Relaxed structures: CdTe

A uniaxial stress strained CdTe along [1-100]. Positive strain is tensile. The atoms and the rest of the lattice relaxed, so that the only stress is the imposed one.

CdTe (P63mc), +0.5% uniaxial strain along [1-100], relaxed in PBEsol (GPAW):
{"group": "Cmc2_1", "cell": {"a": 4.558, "b": 7.954, "c": 7.486}, "sites": [["Cd", "4a", 0, 0.3331, 0.0001], ["Te", "4a", 0, 0.3346, 0.3749]]}

CdTe (P63mc), +0.5% uniaxial strain along [1-100], relaxed in PBE (CP2K):
{"group": "Cmc2_1", "cell": {"a": 4.671, "b": 8.15, "c": 7.676}, "sites": [["Cd", "4a", 0, 0.3331, 0.0001], ["Te", "4a", 0, 0.3345, 0.3749]]}

CdTe (P63mc), +1% uniaxial strain along [1-100], relaxed in PBEsol (GPAW):
{"group": "Cmc2_1", "cell": {"a": 4.548, "b": 7.993, "c": 7.478}, "sites": [["Cd", "4a", 0, 0.3329, 0.9998], ["Te", "4a", 0, 0.3358, 0.3752]]}

CdTe (P63mc), +1% uniaxial strain along [1-100], relaxed in PBE (CP2K):
{"group": "Cmc2_1", "cell": {"a": 4.661, "b": 8.19, "c": 7.668}, "sites": [["Cd", "4a", 0, 0.3328, 0.9999], ["Te", "4a", 0, 0.3356, 0.3751]]}

CdTe (P63mc), +1.5% uniaxial strain along [1-100], relaxed in PBEsol (GPAW):
{"group": "Cmc2_1", "cell": {"a": 4.538, "b": 8.033, "c": 7.47}, "sites": [["Cd", "4a", 0, 0.3326, 0.9996], ["Te", "4a", 0, 0.3369, 0.3754]]}

CdTe (P63mc), +1.5% uniaxial strain along [1-100], relaxed in r2SCAN (VASP):
{"group": "Cmc2_1", "cell": {"a": 4.601, "b": 8.143, "c": 7.572}, "sites": [["Cd", "4a", 0, 0.3326, 0.9996], ["Te", "4a", 0, 0.3369, 0.3754]]}

CdTe (P63mc), +1.5% uniaxial strain along [1-100], relaxed in PBE (CP2K):
{"group": "Cmc2_1", "cell": {"a": 4.652, "b": 8.231, "c": 7.659}, "sites": [["Cd", "4a", 0, 0.3325, 0.9997], ["Te", "4a", 0, 0.3368, 0.3753]]}

CdTe (P63mc), +1.5% uniaxial strain along [1-100], other dimensions held, relaxed in PBEsol (GPAW):
{"group": "Cmc2_1", "cell": {"a": 4.569, "b": 8.033, "c": 7.493}, "sites": [["Cd", "4a", 0, 0.3329, 0.9995], ["Te", "4a", 0, 0.3358, 0.3755]]}

CdTe (P63mc), +1.5% uniaxial strain along [1-100], other dimensions held, relaxed in PBE (CP2K):
{"group": "Cmc2_1", "cell": {"a": 4.682, "b": 8.231, "c": 7.683}, "sites": [["Cd", "4a", 0, 0.3328, 0.9997], ["Te", "4a", 0, 0.3357, 0.3753]]}
